Crystal record: Sm7V6Al7 (P-3m1)

The starting structure is that of Ba7Al13 (P-3m1), with Ba replaced by Sm, and the Al on one of its sites replaced by V.

Method
VASP relaxed the atoms and the lattice in PBE, with PBE PAW potentials (Al, V_pv, Sm_3), a 520 eV cutoff, Gaussian smearing of 0.1 eV and 6×6×2 k-points along the computed cell's own vectors. The spins are collinear and spin–orbit coupling is left out, so no moment has an orbital part. An atom's moment is the part within a sphere round it, so the atoms' moments needn't add up to the cell's.

Computing times, on virtual CPUs of a shared server
Method | k-points | Work | Runs | Total CPU time
PBE (VASP) | 6×6×2 | 1 cell of 20 atoms, relaxed | 6 | 5.9 h
A total includes any relaxation, mostly from another method's geometry, and further runs for band edges, spin states, other properties or references, whose cells and meshes can differ.

The 4f electrons of Sm are frozen in the core, as in Sm³⁺, so no computed moment includes theirs. By Hund's rules the free ion has 0.71 μB, from spin and orbit together, and a crystal's field can lower that. The PBE formation energy is against the pure elements, each relaxed by the same method, and has no fitted corrections. In a test on known compounds, such values lay typically 0.05 eV per atom from measured enthalpies, and over 0.18 in one case of ten. It doesn't show whether the crystal is stable against other compounds.

Structure
The crystal is trigonal, P-3m1 (No. 164), with a = 5.412 Å, c = 16.800 Å. These and the sites are of the conventional cell, and the computed one has 20 atoms.

Element | Site | Position | Spin moment in PBE, without the 4f electrons of Sm (μB)
Al | 3f | 0, 1/2, 1/2 | 0.00
Al | 2d | 1/3, 2/3, 0.3534 | 0.00
Al | 2d | 1/3, 2/3, 0.0784 | 0.00
V | 6i | 0.1842, 0.3683, 0.2138 | 0.00
Sm | 2d | 2/3, 1/3, 0.3187 | 0.00
Sm | 2d | 2/3, 1/3, 0.1069 | 0.00
Sm | 2c | 0, 0, 0.3984 | 0.00
Sm | 1a | 0, 0, 0 | 0.00

Results
Net spin moment of the 20-atom cell, without the 4f electrons of Sm: PBE gives 0.00 μB
Formation energy: PBE gives −0.094 eV/atom
Volume: PBE gives 21.31 Å³ per atom

In PBE the state given has no atom with a moment of 0.1 μB or more, and no gap or one of under 0.1 eV. Its spins started with sizes of 2.5 μB on V. The crystal was first relaxed from a start with parallel spins, and two other patterns of signs were then tried at that geometry. Both ended with much the same moments as the first. An order that wasn't tried may lie lower. The relaxation kept the symmetry of the atoms and their starting spins. Any distortions of under 0.02 Å were then averaged out.